Relaxed structures: BaSrRhGe

One point defect at a time was put into BaSrRhGe: Ba vacancy; N interstitial. The perfect cell has 28 atoms. Its lattice was held, and the atoms relaxed.

A neutral Ba vacancy in BaSrRhGe (R3m), 28-atom cell, relaxed in r2SCAN:
{"group": "R3", "cell": {"a": 11.481, "c": 25.921}, "sites": [["Ba", "9b", 0.0544, 0.2463, 0.6683], ["Ba", "9b", 0.1401, 0.7242, 0.0019], ["Ge", "3a", 0, 0, 0.7508], ["Ge", "9b", 0.0538, 0.2391, 0.4181], ["Ge", "9b", 0.1538, 0.7125, 0.7551], ["Rh", "3a", 0, 0, 0.4168], ["Rh", "9b", 0.049, 0.2443, 0.09], ["Rh", "9b", 0.1309, 0.7039, 0.417], ["Sr", "3a", 0, 0, 0.1692], ["Sr", "9b", 0.0441, 0.2353, 0.8288], ["Sr", "9b", 0.1472, 0.7191, 0.164]]}

A neutral Ba vacancy in BaSrRhGe (R3m), 28-atom cell, relaxed in PBEsol:
{"group": "R3", "cell": {"a": 11.389, "c": 25.295}, "sites": [["Ba", "9b", 0.0536, 0.2456, 0.6683], ["Ba", "9b", 0.1414, 0.724, 0.002], ["Ge", "3a", 0, 0, 0.7506], ["Ge", "9b", 0.0555, 0.24, 0.4184], ["Ge", "9b", 0.1547, 0.7113, 0.7544], ["Rh", "3a", 0, 0, 0.4163], ["Rh", "9b", 0.0484, 0.2453, 0.0902], ["Rh", "9b", 0.1301, 0.7023, 0.4163], ["Sr", "3a", 0, 0, 0.1699], ["Sr", "9b", 0.0448, 0.2353, 0.8294], ["Sr", "9b", 0.1474, 0.7198, 0.1644]]}

A neutral N interstitial in BaSrRhGe (R3m), 28-atom cell, relaxed in r2SCAN:
{"group": "R3", "cell": {"a": 11.481, "c": 25.921}, "sites": [["Ba", "3a", 0, 0, 0.2895], ["Ba", "9b", 0.0466, 0.2211, 0.942], ["Ba", "9b", 0.148, 0.7169, 0.2901], ["Ge", "3a", 0, 0, 0.037], ["Ge", "9b", 0.0476, 0.2435, 0.7074], ["Ge", "9b", 0.1375, 0.7126, 0.0402], ["N", "3a", 0, 0, 0.8596], ["Rh", "3a", 0, 0, 0.7015], ["Rh", "9b", 0.0453, 0.2332, 0.3733], ["Rh", "9b", 0.1449, 0.7162, 0.7012], ["Sr", "3a", 0, 0, 0.4517], ["Sr", "9b", 0.0534, 0.2359, 0.1161], ["Sr", "9b", 0.1705, 0.7088, 0.4623]]}

A neutral N interstitial in BaSrRhGe (R3m), 28-atom cell, relaxed in PBEsol:
{"group": "R3", "cell": {"a": 11.389, "c": 25.295}, "sites": [["Ba", "3a", 0, 0, 0.2902], ["Ba", "9b", 0.0471, 0.221, 0.9429], ["Ba", "9b", 0.1461, 0.7162, 0.2892], ["Ge", "3a", 0, 0, 0.0379], ["Ge", "9b", 0.047, 0.2424, 0.7062], ["Ge", "9b", 0.1372, 0.7122, 0.0407], ["N", "3a", 0, 0, 0.8598], ["Rh", "3a", 0, 0, 0.7], ["Rh", "9b", 0.045, 0.2335, 0.3733], ["Rh", "9b", 0.1449, 0.7166, 0.7011], ["Sr", "3a", 0, 0, 0.4522], ["Sr", "9b", 0.0511, 0.2355, 0.1167], ["Sr", "9b", 0.1706, 0.7085, 0.4623]]}
